Relaxed structures: Nb3Ir

In Nb3Ir, one Ir atom in 8 was replaced by Mn or Ag. All runs used one cell of 32 atoms, in which the atoms and the lattice relaxed.

Nb3Ir (Pm-3n), relaxed in r2SCAN+SOC:
{"group": "Pm-3n", "cell": {"a": 5.149}, "sites": [["Ir", "2a", 0, 0, 0], ["Nb", "6d", 0, 0.25, 0.5]]}

Nb3Ir (Pm-3n), relaxed in HSE12s:
{"group": "Pm-3n", "cell": {"a": 5.121}, "sites": [["Ir", "2a", 0, 0, 0], ["Nb", "6d", 0, 0.25, 0.5]]}

Mn substituting for Ir in Nb3Ir (Pm-3n), 1 in 8, relaxed in r2SCAN:
{"group": "Im-3", "cell": {"a": 10.281}, "sites": [["Ir", "6b", 0, 0, 0.5], ["Ir", "8c", 0.25, 0.25, 0.25], ["Mn", "2a", 0, 0, 0], ["Nb", "24g", 0, 0.1246, 0.2467], ["Nb", "24g", 0, 0.3753, 0.2506]]}

Mn substituting for Ir in Nb3Ir (Pm-3n), 1 in 8, relaxed in PBEsol:
{"group": "Im-3", "cell": {"a": 10.207}, "sites": [["Ir", "6b", 0, 0, 0.5], ["Ir", "8c", 0.25, 0.25, 0.25], ["Mn", "2a", 0, 0, 0], ["Nb", "24g", 0, 0.1245, 0.2468], ["Nb", "24g", 0, 0.3752, 0.2506]]}

Mn substituting for Ir in Nb3Ir (Pm-3n), 1 in 8, relaxed in r2SCAN+SOC:
{"group": "Im-3", "cell": {"a": 10.281}, "sites": [["Ir", "6b", 0, 0, 0.5], ["Ir", "8c", 0.25, 0.25, 0.25], ["Mn", "2a", 0, 0, 0], ["Nb", "24g", 0, 0.1246, 0.2468], ["Nb", "24g", 0, 0.3753, 0.2506]]}

Mn substituting for Ir in Nb3Ir (Pm-3n), 1 in 8, relaxed in HSE12s:
{"group": "Im-3", "cell": {"a": 10.224}, "sites": [["Ir", "6b", 0, 0, 0.5], ["Ir", "8c", 0.25, 0.25, 0.25], ["Mn", "2a", 0, 0, 0], ["Nb", "24g", 0, 0.1251, 0.2463], ["Nb", "24g", 0, 0.3754, 0.2506]]}

Mn substituting for Ir in Nb3Ir (Pm-3n), 1 in 8, relaxed in HSE06:
{"group": "Im-3", "cell": {"a": 10.235}, "sites": [["Ir", "6b", 0, 0, 0.5], ["Ir", "8c", 0.25, 0.25, 0.25], ["Mn", "2a", 0, 0, 0], ["Nb", "24g", 0, 0.1247, 0.2463], ["Nb", "24g", 0, 0.3754, 0.2505]]}

Ag substituting for Ir in Nb3Ir (Pm-3n), 1 in 8, relaxed in r2SCAN:
{"group": "Im-3", "cell": {"a": 10.318}, "sites": [["Ag", "2a", 0, 0, 0], ["Ir", "6b", 0, 0, 0.5], ["Ir", "8c", 0.25, 0.25, 0.25], ["Nb", "24g", 0, 0.126, 0.254], ["Nb", "24g", 0, 0.375, 0.2506]]}

Ag substituting for Ir in Nb3Ir (Pm-3n), 1 in 8, relaxed in PBEsol:
{"group": "Im-3", "cell": {"a": 10.241}, "sites": [["Ag", "2a", 0, 0, 0], ["Ir", "6b", 0, 0, 0.5], ["Ir", "8c", 0.25, 0.25, 0.25], ["Nb", "24g", 0, 0.126, 0.2539], ["Nb", "24g", 0, 0.3749, 0.2505]]}

Ag substituting for Ir in Nb3Ir (Pm-3n), 1 in 8, relaxed in r2SCAN+SOC:
{"group": "Im-3", "cell": {"a": 10.318}, "sites": [["Ag", "2a", 0, 0, 0], ["Ir", "6b", 0, 0, 0.5], ["Ir", "8c", 0.25, 0.25, 0.25], ["Nb", "24g", 0, 0.126, 0.2541], ["Nb", "24g", 0, 0.3749, 0.2506]]}

Ag substituting for Ir in Nb3Ir (Pm-3n), 1 in 8, relaxed in HSE12s:
{"group": "Im-3", "cell": {"a": 10.265}, "sites": [["Ag", "2a", 0, 0, 0], ["Ir", "6b", 0, 0, 0.5], ["Ir", "8c", 0.25, 0.25, 0.25], ["Nb", "24g", 0, 0.1259, 0.2546], ["Nb", "24g", 0, 0.3749, 0.2506]]}

Ag substituting for Ir in Nb3Ir (Pm-3n), 1 in 8, relaxed in HSE06:
{"group": "Im-3", "cell": {"a": 10.276}, "sites": [["Ag", "2a", 0, 0, 0], ["Ir", "6b", 0, 0, 0.5], ["Ir", "8c", 0.25, 0.25, 0.25], ["Nb", "24g", 0, 0.1259, 0.2544], ["Nb", "24g", 0, 0.3749, 0.2507]]}
